Tetragonal TlAuCl2 from first principles

This crystal was derived from TlInI2 (P4/mmm; itself made from TlBr by substitution) by replacing In by Na, then replacing I by Cl, then replacing Na by Au.

How was it computed?
We optimised the atoms and lattice with plane-wave PBEsol in VASP, keeping the symmetry. We then ran G0W0@LDA (ABINIT) on the result. For comparison we relaxed it with the machine-learned potential PET-OMat-S.

Computing times, on virtual CPUs of a shared server
Method | k-points | One run
PBEsol (VASP) | 10×10×5 | not given
r2SCAN (VASP) | 10×10×5 | not given
HSE06@PBE (GPAW) | 5×5×3 | 50 s on 2 CPUs
G0W0@LDA (ABINIT) | 4×4×2 | not given
PET-OMat-S | n/a | under 1 s on 1 CPU
One run is the wall time to compute the 4-atom cell from scratch, at fixed geometry with those k-points, plus any analysis of its bands, orbitals and charges, which differs between methods.

A machine-learned potential finds that this structure, once disturbed, distorts and gains at least 364 meV per atom. The G0W0@LDA gap is rough, as its k-mesh is coarse. Spin-orbit coupling is left out of the properties listed below, though the crystal holds Tl. In PBEsol, the valence edge lies off the points of symmetry and was only roughly located, which at times puts the hole mass 10% or more off.

What does the calculation predict?
Property | Method and value
Band gap (eV) | PBEsol gives 0.41, G0W0@LDA gives 1.33
Formation energy (eV/atom) | PBEsol gives −0.248, PET-OMat-S gives −0.397
Volume per atom (Å³) | PBEsol gives 22.01, PET-OMat-S gives 24.22
Harmonic-mean electron mass (m_e) | PBEsol gives 0.205
Harmonic-mean hole mass (m_e) | PBEsol gives 0.55
Highest TO phonon at Γ (cm⁻¹) | PBEsol gives 207, PET-OMat-S gives 188

In PBEsol the gap is indirect; the valence edge is mainly Cl p and Au d.

What is known of its stability?
At 0 K, PBEsol finds it unstable, with imaginary vibration at the zone centre (down to 77i cm⁻¹).

Where are the atoms?
data_TlAuCl2
_symmetry_space_group_name_H-M 'P4/mmm'
_symmetry_Int_Tables_number 123
_cell_length_a 3.455
_cell_length_b 3.455
_cell_length_c 7.375
_cell_angle_alpha 90
_cell_angle_beta 90
_cell_angle_gamma 90
loop_
_atom_site_label
_atom_site_fract_x
_atom_site_fract_y
_atom_site_fract_z
Au1 0 0 0
Cl1 0.5 0.5 0.2213
Tl1 0 0 0.5